Relaxed structures: In4GaTe4Se

Films of In4GaTe4Se with (100) faces were cut to different thicknesses. Each has the bulk's composition, and bare surfaces. Indices refer to the conventional cell of the ordered crystal (Imm2). The in-plane lattice was held at the bulk's, and all atoms relaxed.

The (100) surface of In4GaTe4Se (Imm2), 4.3 Å film, relaxed in PBEsol:
20
Lattice="6.0216 0 0 0 21.3354 0 0 0 15.1339" pbc="T T F"
Te 0 14.923 5.668
Te 0 19.237 5.888
Te 0 10.491 6.263
Te 0 2.464 6.481
Ga 3.011 15.013 6.534
Se 0 6.226 6.833
In 3.011 19.112 6.754
In 3.011 10.628 7.203
In 3.011 2.327 7.328
In 3.011 6.256 7.322
In 0 12.995 7.806
In 0 16.924 7.812
In 0 21.296 7.931
Se 3.011 16.893 8.301
In 0 8.444 8.38
Ga 0 4.345 8.6
Te 3.011 13.132 8.653
Te 3.011 21.159 8.871
Te 3.011 8.57 9.246
Te 3.011 4.256 9.466

The (100) surface of In4GaTe4Se (Imm2), 4.3 Å film, relaxed in r2SCAN:
20
Lattice="6.0946 0 0 0 21.6311 0 0 0 15.1339" pbc="T T F"
Te 0 15.149 5.73
Te 0 19.525 5.864
Te 0 10.594 6.261
Te 0 2.444 6.482
Ga 3.047 15.244 6.613
In 3.047 19.382 6.676
Se 0 6.367 6.848
In 3.047 10.744 7.176
In 3.047 6.406 7.287
In 3.047 2.3 7.368
In 0 13.116 7.766
In 0 17.222 7.847
In 0 21.559 7.958
Se 3.047 17.182 8.286
Ga 0 4.428 8.521
In 0 8.567 8.458
Te 3.047 13.26 8.652
Te 3.047 21.41 8.873
Te 3.047 8.71 9.27
Te 3.047 4.334 9.404

The (100) surface of In4GaTe4Se (Imm2), 6.4 Å film, relaxed in PBEsol:
30
Lattice="6.0216 0 0 0 21.3354 0 0 0 17.2679" pbc="T T F"
In 3.011 6.372 6.437
Te 0 10.544 6.532
Te 0 14.966 6.539
Te 0 19.088 6.471
In 3.011 2.117 6.599
Te 0 2.438 6.59
In 3.011 10.773 6.638
In 3.011 18.939 6.606
Ga 3.011 15.169 6.691
Se 0 6.248 6.811
In 0 0.084 8.634
Te 3.011 4.281 8.634
Ga 0 4.518 8.634
In 0 8.286 8.634
Te 3.011 8.536 8.634
In 0 12.8 8.634
Te 3.011 12.979 8.634
In 0 17.006 8.634
Se 3.011 16.994 8.634
Te 3.011 21.239 8.634
Se 0 6.248 10.457
In 3.011 10.773 10.63
Ga 3.011 15.169 10.577
In 3.011 2.117 10.669
Te 0 2.438 10.678
Te 0 10.544 10.736
Te 0 14.966 10.729
In 3.011 18.939 10.662
In 3.011 6.372 10.831
Te 0 19.088 10.797

The (100) surface of In4GaTe4Se (Imm2), 6.4 Å film, relaxed in r2SCAN:
30
Lattice="6.0946 0 0 0 21.6311 0 0 0 17.2679" pbc="T T F"
In 3.047 6.519 6.085
Te 0 10.649 6.509
Te 0 15.136 6.542
Te 0 19.354 6.488
Te 0 2.468 6.564
In 3.047 10.758 6.648
In 3.047 19.263 6.64
In 3.047 2.337 6.682
Ga 3.047 15.272 6.73
Se 0 6.344 6.807
In 0 0.137 8.634
Te 3.047 4.547 8.634
Ga 0 4.674 8.634
In 0 8.34 8.634
Te 3.047 8.542 8.634
In 0 12.939 8.634
Te 3.047 13.045 8.634
In 0 17.218 8.634
Se 3.047 17.211 8.634
Te 3.047 21.61 8.634
Se 0 6.344 10.461
Ga 3.047 15.272 10.538
In 3.047 2.337 10.586
In 3.047 10.758 10.62
In 3.047 19.263 10.628
Te 0 2.468 10.704
Te 0 15.136 10.726
Te 0 10.649 10.759
Te 0 19.354 10.78
In 3.047 6.519 11.183

The (100) surface of In4GaTe4Se (Imm2), 8.5 Å film, relaxed in PBEsol:
40
Lattice="6.0216 0 0 0 21.3354 0 0 0 19.4018" pbc="T T F"
Te 0 2.245 6.009
Se 0 6.328 6.194
Te 0 10.644 6.237
In 3.011 6.438 6.404
Te 0 19.083 6.367
Te 0 15.001 6.547
In 3.011 2.151 6.562
In 3.011 10.767 6.754
In 3.011 18.961 6.939
Ga 3.011 15.071 7.188
Ga 0 4.388 7.909
In 0 0.174 8.105
In 0 8.268 8.087
In 0 12.709 8.377
Te 3.011 4.308 8.559
In 0 17.071 8.587
Te 3.011 0.012 8.672
Te 3.011 8.525 8.682
Te 3.011 12.849 8.875
Se 3.011 17.026 8.892
Te 0 2.181 10.526
Se 0 6.358 10.51
Te 0 10.68 10.73
Te 0 19.192 10.72
In 3.011 6.403 10.815
Te 0 14.975 10.843
In 3.011 2.041 11.024
In 3.011 10.842 11.297
In 3.011 18.936 11.315
Ga 3.011 15.056 11.493
Ga 0 4.404 12.214
In 0 8.293 12.463
In 0 0.099 12.648
In 0 12.819 12.84
Te 3.011 4.333 12.855
Te 3.011 8.415 13.035
In 0 17.106 12.998
Se 3.011 16.995 13.207
Te 3.011 21.311 13.165
Te 3.011 12.913 13.393
